Triclinic RbLi2BiBrCl5 from first principles

RbLi2BiBrCl5 was modelled from RbLi2BiCl6 (R-3) by replacing 16.7% of the Cl by Br in an ordered pattern.

Method
The DFT code relaxed the cell in r2SCAN, with the DFT code's soft PAW datasets, plane waves to 500 eV, Gaussian smearing of 0.02 eV. That geometry also served for the hybrid HSE06. A copy was also relaxed with PBEsol.

Computing times, on virtual CPUs of a shared AMD EPYC server
Method | k-points | One run
r2SCAN | 5×5×5 | 3.9 min on 1 CPU
PBEsol | 5×5×5 | 2.4 min on 1 CPU
HSE06 | 3×3×3 | 92 s on 1 CPU
DD-r2SCANH | 3×3×3 | 1.7 min on 2 CPUs
One run is the wall time to compute the 10-atom cell from scratch, at fixed geometry with those k-points, plus any analysis of its bands, orbitals and charges, which differs between methods. One run of DD-r2SCANH leaves out the run for its permittivity.

Spin-orbit coupling is left out of the properties listed below, though the crystal holds Bi. The formation energy's elemental references include the Br2 molecule.

Properties
Property | Method and value
Band gap (eV) | r2SCAN gives 4.15, HSE06 gives 4.66, PBEsol gives 3.63
Formation energy (eV/atom) | r2SCAN gives −1.727, PBEsol gives −1.567
Volume per atom (Å³) | r2SCAN gives 30.81, PBEsol gives 29.93
Mean static permittivity | r2SCAN gives 9.6, PBEsol gives 9.1

In r2SCAN the gap is indirect; the valence edge is mainly Cl p and Br p. The hybrid DD-r2SCANH in a DFT program disagrees on the band gap, giving 6.28 eV.

Stability
At 0 K, r2SCAN finds no imaginary vibration at the zone centre.

Structure
data_RbLi2BiBrCl5
_symmetry_space_group_name_H-M 'P1'
_symmetry_Int_Tables_number 1
_cell_length_a 6.669
_cell_length_b 6.69
_cell_length_c 8.678
_cell_angle_alpha 70.74
_cell_angle_beta 68.74
_cell_angle_gamma 60.33
loop_
_atom_site_label
_atom_site_fract_x
_atom_site_fract_y
_atom_site_fract_z
Li1 0.8268 0.833 0.5234
Li2 0.1768 0.1566 0.4943
Br1 0.9135 0.5459 0.2849
Cl1 0.0852 0.4486 0.6783
Cl2 0.2134 0.8859 0.326
Cl3 0.7838 0.1056 0.6856
Cl4 0.5593 0.1959 0.325
Cl5 0.4398 0.7944 0.6841
Rb1 0.0013 0.0379 0.9975
Bi1 0.5001 0.496 0.5009